Relaxed structures: Ge2SeTe

Hydrostatic pressure was applied to Ge2SeTe. The atoms and the lattice relaxed at each pressure.

Ge2SeTe (R-3m), at 0.5 GPa, relaxed in PBE (VASP):
{"group": "R-3m", "cell": {"a": 4.119, "c": 20.118}, "sites": [["Ge", "6c", 0, 0, 0.2555], ["Se", "3a", 0, 0, 0], ["Te", "3b", 0, 0, 0.5]]}

Ge2SeTe (R-3m), at 1 GPa, relaxed in PBE (VASP):
{"group": "R-3m", "cell": {"a": 4.108, "c": 20.057}, "sites": [["Ge", "6c", 0, 0, 0.2555], ["Se", "3a", 0, 0, 0], ["Te", "3b", 0, 0, 0.5]]}

Ge2SeTe (R-3m), at 1.5 GPa, relaxed in PBE (VASP):
{"group": "R-3m", "cell": {"a": 4.096, "c": 19.997}, "sites": [["Ge", "6c", 0, 0, 0.2555], ["Se", "3a", 0, 0, 0], ["Te", "3b", 0, 0, 0.5]]}
